Relaxed structures: Cu5Co7

In Cu5Co7, every Co atom was replaced by Ni, Rh or Pt. Each began in the structure of Cu5Co7, and the atoms and the lattice relaxed within its symmetry.

Cu5Co7 (P3m1), spin-polarized, relaxed in PBEsol (VASP):
{"group": "P3m1", "cell": {"a": 2.465, "c": 24.531}, "sites": [["Co", "1a", 0, 0, 0.1277], ["Co", "1a", 0, 0, 0.2893], ["Co", "1a", 0, 0, 0.7933], ["Co", "1c", "2/3", "1/3", 0.0488], ["Co", "1c", "2/3", "1/3", 0.2084], ["Co", "1c", "2/3", "1/3", 0.3682], ["Co", "1c", "2/3", "1/3", 0.5381], ["Cu", "1a", 0, 0, 0.4534], ["Cu", "1a", 0, 0, 0.6226], ["Cu", "1a", 0, 0, 0.9638], ["Cu", "1c", "2/3", "1/3", 0.7087], ["Cu", "1c", "2/3", "1/3", 0.8777]]}

Cu5Rh7 (P3m1), relaxed in r2SCAN (GPAW):
{"group": "P3m1", "cell": {"a": 2.667, "c": 25.703}, "sites": [["Cu", "1a", 0, 0, 0.4636], ["Cu", "1a", 0, 0, 0.6297], ["Cu", "1a", 0, 0, 0.9513], ["Cu", "1c", "2/3", "1/3", 0.7074], ["Cu", "1c", "2/3", "1/3", 0.8736], ["Rh", "1a", 0, 0, 0.1208], ["Rh", "1a", 0, 0, 0.2942], ["Rh", "1a", 0, 0, 0.7905], ["Rh", "1c", "2/3", "1/3", 0.0349], ["Rh", "1c", "2/3", "1/3", 0.2074], ["Rh", "1c", "2/3", "1/3", 0.3799], ["Rh", "1c", "2/3", "1/3", 0.5467]]}

Cu5Pt7 (P3m1), unstable to distortion according to a learned potential, relaxed in r2SCAN (GPAW):
{"group": "P3m1", "cell": {"a": 2.711, "c": 26.545}, "sites": [["Cu", "1a", 0, 0, 0.4702], ["Cu", "1a", 0, 0, 0.6332], ["Cu", "1a", 0, 0, 0.9439], ["Cu", "1c", "2/3", "1/3", 0.7068], ["Cu", "1c", "2/3", "1/3", 0.8701], ["Pt", "1a", 0, 0, 0.1166], ["Pt", "1a", 0, 0, 0.2977], ["Pt", "1a", 0, 0, 0.7885], ["Pt", "1c", "2/3", "1/3", 0.0247], ["Pt", "1c", "2/3", "1/3", 0.2071], ["Pt", "1c", "2/3", "1/3", 0.3896], ["Pt", "1c", "2/3", "1/3", 0.5516]]}

Cu5Pt7 (P3m1), held on the lattice of Cu5Co7, relaxed in PBEsol (VASP):
{"group": "P3m1", "cell": {"a": 2.465, "c": 24.53}, "sites": [["Cu", "1a", 0, 0, 0.4723], ["Cu", "1a", 0, 0, 0.6351], ["Cu", "1a", 0, 0, 0.9411], ["Cu", "1c", "2/3", "1/3", 0.7066], ["Cu", "1c", "2/3", "1/3", 0.8695], ["Pt", "1a", 0, 0, 0.1147], ["Pt", "1a", 0, 0, 0.2987], ["Pt", "1a", 0, 0, 0.7881], ["Pt", "1c", "2/3", "1/3", 0.0223], ["Pt", "1c", "2/3", "1/3", 0.2067], ["Pt", "1c", "2/3", "1/3", 0.3911], ["Pt", "1c", "2/3", "1/3", 0.5536]]}

Cu5Pt7 (P3m1), held on the lattice of Cu5Co7, relaxed in r2SCAN (GPAW):
{"group": "P3m1", "cell": {"a": 2.482, "c": 25.036}, "sites": [["Cu", "1a", 0, 0, 0.4722], ["Cu", "1a", 0, 0, 0.6349], ["Cu", "1a", 0, 0, 0.9413], ["Cu", "1c", "2/3", "1/3", 0.7066], ["Cu", "1c", "2/3", "1/3", 0.8695], ["Pt", "1a", 0, 0, 0.1148], ["Pt", "1a", 0, 0, 0.2987], ["Pt", "1a", 0, 0, 0.7881], ["Pt", "1c", "2/3", "1/3", 0.0224], ["Pt", "1c", "2/3", "1/3", 0.2068], ["Pt", "1c", "2/3", "1/3", 0.3912], ["Pt", "1c", "2/3", "1/3", 0.5535]]}
